Computed properties of SnTaSeTe3 (P3m1)

SnTaSeTe3 was built from WReSeTe3 (P3m1; itself made from WTe2 by substitution) by replacing Re by Ta, then replacing W by Sn.

The geometry is from rev-vdW-DF2 (VASP, 450 eV cutoff) under symmetry constraints.

Computing times, on virtual CPUs of a shared server
Method | k-points | One run
rev-vdW-DF2 (VASP) | 12×12×3 | 3.3 min on 1 CPU
r2SCAN (VASP) | 12×12×3 | 6.9 min on 2 CPUs
One run is the wall time to compute the 6-atom cell from scratch, at fixed geometry with those k-points, plus any analysis of its bands, orbitals and charges, which differs between methods.

A machine-learned potential finds that this structure, once disturbed, distorts and gains at least 83 meV per atom. The density of states is a broadened average over interpolated bands, and can be 20% or more from the value at the Fermi level itself.

The crystal is trigonal (P3m1). Its primitive cell in extended XYZ format, in Å:
6
Lattice="1.8438 -3.1935 0 -3.6876 0 0 0 0 -14.3178" pbc="T T T"
Se -1.844 -1.065 -1.512
Te 0 -2.129 -12.679
Te 0 -2.129 -9.007
Te -1.844 -1.065 -5.703
Sn 0 -2.129 -3.21
Ta -1.844 -1.065 -10.843

Property | rev-vdW-DF2
Formation energy (eV/atom) | −0.157
Volume per atom (Å³) | 28.10
Density of states at E_F (states/eV per atom) | 0.82

It has no band gap in rev-vdW-DF2, and the states at the Fermi level are mainly Ta d and Te p. Local-orbital vdW-DF2 in the program SIESTA disagrees on the volume per atom, giving 34.04 Å³.